Relaxed structures: CoNiSi4

One point defect at a time was put into CoNiSi4: Si vacancy; Co vacancy; Si-on-Co antisite. The perfect cell has 24 atoms. Its lattice was held, and the atoms relaxed.

A neutral Co vacancy in CoNiSi4 (P4/mmm), 24-atom cell, relaxed in PBEsol (VASP):
{"group": "I-42m", "cell": {"a": 7.536, "c": 10.682}, "sites": [["Co", "2b", 0, 0, 0.5], ["Co", "4c", 0, 0.5, 0], ["Ni", "8i", 0.2322, 0.2322, 0.2407], ["Si", "16j", 0.0071, 0.2492, 0.6232], ["Si", "16j", 0.0178, 0.2478, 0.8781]]}

A neutral Si-on-Co antisite in CoNiSi4 (P4/mmm), 24-atom cell, relaxed in PBEsol (VASP):
{"group": "I4/mmm", "cell": {"a": 7.536, "c": 10.682}, "sites": [["Co", "2b", 0, 0, 0.5], ["Co", "4c", 0, 0.5, 0], ["Ni", "8f", 0.25, 0.25, 0.25], ["Si", "2a", 0, 0, 0], ["Si", "16n", 0, 0.2469, 0.3783], ["Si", "16n", 0, 0.2622, 0.1293]]}
